Sb3Ga2N4As (R3m)

Sb3Ga2N4As was derived from In3Ga2N4As (R3m; itself made from InN by substitution) by replacing In by Sb.

Structure relaxed by r2SCAN in our DFT code. Relaxed separately: the hybrid HSE06 (our DFT code), PBEsol (our DFT code) and the machine-learned potential SevenNet-l3i5.

Computing times, on virtual CPUs of a shared AMD EPYC server
Method | k-points | One run
r2SCAN (our DFT code) | 9×9×9 | 3.6 min on 1 CPU
PBEsol (our DFT code) | 9×9×9 | 1.7 min on 1 CPU
r2SCAN+SOC (our DFT code) | 9×9×9 | 3 min on 2 CPUs
HSE06 (our DFT code) | 9×9×9 | 1.8 min on 16 CPUs
HSE12s (our DFT code) | 9×9×9 | 2.2 min on 16 CPUs
SevenNet-l3i5 | n/a | under 1 s on 1 CPU
One run is the wall time to compute the 10-atom cell from scratch, at fixed geometry with those k-points, plus any analysis of its bands, orbitals and charges, which differs between methods.

The cell's proportions changed by 46% as it relaxed. A machine-learned potential finds that this structure, once disturbed, distorts and gains at least 18 meV per atom. HSE06 tends to make a metal's bands too wide and its moments too large, so a GGA is often nearer to measurement. The density of states is a broadened average over interpolated bands, and can be 20% or more from the value at the Fermi level itself.

Method | Formation energy (eV/atom) | Volume per atom (Å³) | Density of states at E_F (states/eV per atom) | Highest phonon at Γ (cm⁻¹)
r2SCAN | 0.299 | 19.18 | 0.24 | 702
HSE06 | 0.395 | 19.66 | 0.22 | n/a
PBEsol | 0.286 | 18.29 | 0.28 | 673
SevenNet-l3i5 | 0.250 | 19.86 | n/a | 552

It has no band gap in r2SCAN. It has none in HSE06 or HSE12s either. SOGGA11 in the program VASP has no result, as its relaxation didn't settle in 14 steps.

At 0 K, r2SCAN finds a vibration that is very soft or unstable. In r2SCAN it is unstable against its elements.

data_Sb3Ga2N4As
_symmetry_space_group_name_H-M 'R3m'
_symmetry_Int_Tables_number 160
_cell_length_a 3.279
_cell_length_b 3.279
_cell_length_c 61.806
_cell_angle_alpha 90
_cell_angle_beta 90
_cell_angle_gamma 120
loop_
_atom_site_label
_atom_site_fract_x
_atom_site_fract_y
_atom_site_fract_z
N1 0 0 0.4574
N2 0 0 0.832
N3 0 0 0.2406
N4 0 0 0.65
Ga1 0 0 0.4262
Ga2 0 0 0.8009
As1 0 0 0.0689
Sb1 0 0 0.9993
Sb2 0 0 0.1848
Sb3 0 0 0.5899